Computed properties of ZnCdP4 (Pc)

This crystal was derived from CdP2 (Pna21) by replacing 50% of the Cd by Zn in an ordered pattern.

Structure relaxed by r2SCAN in our DFT code. Also run on that structure: the hybrid HSE06 (our DFT code). Relaxed separately: PBEsol (our DFT code) and the machine-learned potential SevenNet-0.

Computing times, on virtual CPUs of a shared AMD EPYC server
Method | k-points | One run
r2SCAN (our DFT code) | 3×5×5 | 75 s on 1 CPU
PBEsol (our DFT code) | 3×5×5 | 47 s on 1 CPU
r2SCAN+D3(BJ)-ATM (our DFT code) | 3×5×5 | 56 s on 1 CPU
DSH (VASP) | 2×3×3 | not given
HSE06 (our DFT code) | 2×3×3 | 64 s on 1 CPU
SevenNet-0 | n/a | under 1 s on 1 CPU
One run is the wall time to compute the 12-atom cell from scratch, at fixed geometry with those k-points, plus any analysis of its bands, orbitals and charges, which differs between methods. One run of DSH (VASP) leaves out the run for its permittivity.

The formation energy's elemental references include orthorhombic P.

Property | r2SCAN | HSE06 | PBEsol | SevenNet-0
Band gap (eV) | 1.63 | 2.13 | 1.34 | n/a
Formation energy (eV/atom) | −0.249 | n/a | −0.171 | −0.202
Volume per atom (Å³) | 21.44 | n/a | 20.99 | 22.01
Mean static permittivity | 10.4 | n/a | 11.5 | n/a
Bulk modulus (GPa) | n/a | n/a | 69 | 48
Harmonic-mean electron mass (m_e) | 0.547 | n/a | 0.538 | n/a
Mean electronic permittivity | 8.94 | n/a | 10.26 | n/a

In r2SCAN the gap is indirect; the valence edge is mainly P p; the conduction edge is mainly P p and P s.

At 0 K, r2SCAN finds no imaginary vibration at the zone centre. Its r2SCAN energy of mixing from CdP2 and ZnP2 in the Pna21 structure is +16 meV/atom.

The crystal is monoclinic (Pc). Its primitive cell in fractional coordinates:
a, b, c = 9.564, 5.263, 5.112 Å; α, β, γ = 90°, 91.3°, 90°
P 0.0102 0.2796 0.8569
P 0.0003 0.7482 0.3362
P 0.5003 0.7518 0.3362
P 0.5102 0.2204 0.8569
P 0.1245 0.5848 0.6697
P 0.8736 0.4563 0.1474
P 0.3736 0.0437 0.1474
P 0.6245 0.9152 0.6697
Zn 0.147 0.911 0.0009
Zn 0.647 0.589 0.0009
Cd 0.8444 0.1107 0.4966
Cd 0.3444 0.3893 0.4966

Zn has 4 P at 2.38 to 2.44 Å; Cd has 4 P at 2.52 to 2.57 Å.